Computed properties of Cr4OTe3Cl4 (Pmm2)

Cr4OTe3Cl4 was derived from Cr4OS3Br4 (Pmm2; itself made from CrSBr by substitution) by replacing Br by Cl, then replacing S by Te.

Method
The geometry is from rev-vdW-DF2 (VASP, 520 eV cutoff) under symmetry constraints. Single-point runs followed with LDA+U (GPAW; U = 3.7 eV on Cr 3d) and r2SCAN (VASP).

Computing times, on virtual CPUs of a shared server
Method | k-points | One run
rev-vdW-DF2 (VASP) | 9×6×2 | not given
LDA+U (GPAW) | 9×6×2 | 9.1 min on 8 CPUs
r2SCAN (VASP) | 9×6×2 | not given
HSEsol (VASP) | 5×4×1 | not given
One run is the wall time to compute the 12-atom cell from scratch, at fixed geometry with those k-points, plus any analysis of its bands, orbitals and charges, which differs between methods.

A machine-learned potential finds that this structure, once disturbed, distorts and gains at least 95 meV per atom. The density of states is a broadened average over interpolated bands, and can be 20% or more from the value at the Fermi level itself. The spins were started parallel, and another order may lie lower.

Structure
The crystal is orthorhombic (Pmm2). Its primitive cell in POSCAR format:
Cr4OTe3Cl4
1.0
3.3616 0 0
0 5.4485 0
0 0 14.7143
O Te Cr Cl
1 3 4 4
Direct
0 0 0.0378
0.5 0.5 0.4341
0.5 0.5 0.9304
0 0 0.5535
0.5 0 0.4078
0 0.5 0.0712
0.5 0 0.9703
0 0.5 0.5788
0 0 0.2975
0.5 0.5 0.1814
0 0 0.8478
0.5 0.5 0.6894

Properties
Method | Formation energy (eV/atom) | Spin moment per atom (μB) | Volume per atom (Å³) | Density of states within 0.4 eV of E_F (states/eV per atom)
rev-vdW-DF2 | −0.693 | 1.06 | 22.46 | 0.43
LDA+U | n/a | 1.12 | n/a | 0.29
r2SCAN | n/a | 1.07 | n/a | 0.32

It has no band gap in rev-vdW-DF2, and the states at the Fermi level are mainly Cr d.